Relaxed structures: SrCuGe

Biaxial strain was applied to SrCuGe in the (11-20) plane. Positive strain is tensile. Indices refer to the conventional cell of the ordered crystal (P63/mmc). The atoms and the rest of the lattice relaxed, so that the only stress is the imposed one.

SrCuGe (P63/mmc), -0.8% biaxial strain in the (11-20) plane, relaxed in r2SCAN (our DFT code):
{"group": "Cmcm", "cell": {"a": 4.192, "b": 7.157, "c": 9.266}, "sites": [["Cu", "4c", 0, 0.3319, 0.75], ["Ge", "4c", 0, 0.3333, 0.25], ["Sr", "4a", 0, 0, 0]]}

SrCuGe (P63/mmc), -0.8% biaxial strain in the (11-20) plane, relaxed in PBEsol (our DFT code):
{"group": "Cmcm", "cell": {"a": 4.169, "b": 7.111, "c": 9.131}, "sites": [["Cu", "4c", 0, 0.3317, 0.75], ["Ge", "4c", 0, 0.3333, 0.25], ["Sr", "4a", 0, 0, 0]]}

SrCuGe (P63/mmc), -0.8% biaxial strain in the (11-20) plane, relaxed in LDA (VASP):
{"group": "Cmcm", "cell": {"a": 4.131, "b": 7.042, "c": 9.04}, "sites": [["Cu", "4c", 0, 0.3313, 0.75], ["Ge", "4c", 0, 0.3335, 0.25], ["Sr", "4a", 0, 0, 0]]}

SrCuGe (P63/mmc), -0.8% biaxial strain in the (11-20) plane, relaxed in r2SCAN+D3(BJ)-ATM (our DFT code):
{"group": "Cmcm", "cell": {"a": 4.174, "b": 7.125, "c": 9.212}, "sites": [["Cu", "4c", 0, 0.3318, 0.75], ["Ge", "4c", 0, 0.3333, 0.25], ["Sr", "4a", 0, 0, 0]]}

SrCuGe (P63/mmc), -0.8% biaxial strain in the (11-20) plane, relaxed in HSE06 (our DFT code):
{"group": "Cmcm", "cell": {"a": 4.224, "b": 7.209, "c": 9.313}, "sites": [["Cu", "4c", 0, 0.3319, 0.75], ["Ge", "4c", 0, 0.3333, 0.25], ["Sr", "4a", 0, 0, 0]]}

SrCuGe (P63/mmc), +0.8% biaxial strain in the (11-20) plane, relaxed in r2SCAN (our DFT code):
{"group": "Cmcm", "cell": {"a": 4.14, "b": 7.272, "c": 9.415}, "sites": [["Cu", "4c", 0, 0.3347, 0.25], ["Ge", "4c", 0, 0.3335, 0.75], ["Sr", "4a", 0, 0, 0]]}

SrCuGe (P63/mmc), +0.8% biaxial strain in the (11-20) plane, relaxed in PBEsol (our DFT code):
{"group": "Cmcm", "cell": {"a": 4.112, "b": 7.226, "c": 9.278}, "sites": [["Cu", "4c", 0, 0.3348, 0.25], ["Ge", "4c", 0, 0.3335, 0.75], ["Sr", "4a", 0, 0, 0]]}

SrCuGe (P63/mmc), +0.8% biaxial strain in the (11-20) plane, relaxed in LDA (VASP):
{"group": "Cmcm", "cell": {"a": 4.07, "b": 7.156, "c": 9.186}, "sites": [["Cu", "4c", 0, 0.335, 0.25], ["Ge", "4c", 0, 0.3334, 0.75], ["Sr", "4a", 0, 0, 0]]}

SrCuGe (P63/mmc), +0.8% biaxial strain in the (11-20) plane, relaxed in r2SCAN+D3(BJ)-ATM (our DFT code):
{"group": "Cmcm", "cell": {"a": 4.122, "b": 7.24, "c": 9.361}, "sites": [["Cu", "4c", 0, 0.3347, 0.25], ["Ge", "4c", 0, 0.3335, 0.75], ["Sr", "4a", 0, 0, 0]]}

SrCuGe (P63/mmc), +0.8% biaxial strain in the (11-20) plane, relaxed in HSE06 (our DFT code):
{"group": "Cmcm", "cell": {"a": 4.165, "b": 7.325, "c": 9.464}, "sites": [["Cu", "4c", 0, 0.3348, 0.25], ["Ge", "4c", 0, 0.3334, 0.75], ["Sr", "4a", 0, 0, 0]]}

SrCuGe (P63/mmc), +1.6% biaxial strain in the (11-20) plane, relaxed in r2SCAN (our DFT code):
{"group": "Cmcm", "cell": {"a": 4.115, "b": 7.33, "c": 9.49}, "sites": [["Cu", "4c", 0, 0.336, 0.25], ["Ge", "4c", 0, 0.3337, 0.75], ["Sr", "4a", 0, 0, 0]]}

SrCuGe (P63/mmc), +1.6% biaxial strain in the (11-20) plane, relaxed in PBEsol (our DFT code):
{"group": "Cmcm", "cell": {"a": 4.085, "b": 7.283, "c": 9.352}, "sites": [["Cu", "4c", 0, 0.3363, 0.25], ["Ge", "4c", 0, 0.3336, 0.75], ["Sr", "4a", 0, 0, 0]]}

SrCuGe (P63/mmc), +1.6% biaxial strain in the (11-20) plane, relaxed in LDA (VASP):
{"group": "Cmcm", "cell": {"a": 4.044, "b": 7.213, "c": 9.259}, "sites": [["Cu", "4c", 0, 0.3368, 0.25], ["Ge", "4c", 0, 0.3333, 0.75], ["Sr", "4a", 0, 0, 0]]}

SrCuGe (P63/mmc), +1.6% biaxial strain in the (11-20) plane, relaxed in BEEF-vdW (VASP):
{"group": "Cmcm", "cell": {"a": 4.208, "b": 7.486, "c": 9.497}, "sites": [["Cu", "4c", 0, 0.3346, 0.25], ["Ge", "4c", 0, 0.3348, 0.75], ["Sr", "4a", 0, 0, 0]]}

SrCuGe (P63/mmc), +1.6% biaxial strain in the (11-20) plane, relaxed in r2SCAN+D3(BJ)-ATM (our DFT code):
{"group": "Cmcm", "cell": {"a": 4.098, "b": 7.298, "c": 9.435}, "sites": [["Cu", "4c", 0, 0.3361, 0.25], ["Ge", "4c", 0, 0.3337, 0.75], ["Sr", "4a", 0, 0, 0]]}

SrCuGe (P63/mmc), +1.6% biaxial strain in the (11-20) plane, relaxed in HSE06 (our DFT code):
{"group": "Cmcm", "cell": {"a": 4.136, "b": 7.383, "c": 9.539}, "sites": [["Cu", "4c", 0, 0.3361, 0.25], ["Ge", "4c", 0, 0.3336, 0.75], ["Sr", "4a", 0, 0, 0]]}

SrCuGe (P63/mmc), +1.6% biaxial strain in the (11-20) plane, other dimensions held, relaxed in r2SCAN (our DFT code):
{"group": "Cmcm", "cell": {"a": 4.165, "b": 7.33, "c": 9.49}, "sites": [["Cu", "4c", 0, 0.3348, 0.25], ["Ge", "4c", 0, 0.3335, 0.75], ["Sr", "4a", 0, 0, 0]]}

SrCuGe (P63/mmc), +1.6% biaxial strain in the (11-20) plane, other dimensions held, relaxed in PBEsol (our DFT code):
{"group": "Cmcm", "cell": {"a": 4.139, "b": 7.283, "c": 9.352}, "sites": [["Cu", "4c", 0, 0.3349, 0.25], ["Ge", "4c", 0, 0.3335, 0.75], ["Sr", "4a", 0, 0, 0]]}

SrCuGe (P63/mmc), +1.6% biaxial strain in the (11-20) plane, other dimensions held, relaxed in LDA (VASP):
{"group": "Cmcm", "cell": {"a": 4.099, "b": 7.213, "c": 9.259}, "sites": [["Cu", "4c", 0, 0.3352, 0.25], ["Ge", "4c", 0, 0.3333, 0.75], ["Sr", "4a", 0, 0, 0]]}

SrCuGe (P63/mmc), +1.6% biaxial strain in the (11-20) plane, other dimensions held, relaxed in r2SCAN+D3(BJ)-ATM (our DFT code):
{"group": "Cmcm", "cell": {"a": 4.147, "b": 7.298, "c": 9.435}, "sites": [["Cu", "4c", 0, 0.3348, 0.25], ["Ge", "4c", 0, 0.3335, 0.75], ["Sr", "4a", 0, 0, 0]]}

SrCuGe (P63/mmc), +1.6% biaxial strain in the (11-20) plane, other dimensions held, relaxed in HSE06 (our DFT code):
{"group": "Cmcm", "cell": {"a": 4.196, "b": 7.383, "c": 9.539}, "sites": [["Cu", "4c", 0, 0.3347, 0.25], ["Ge", "4c", 0, 0.3334, 0.75], ["Sr", "4a", 0, 0, 0]]}
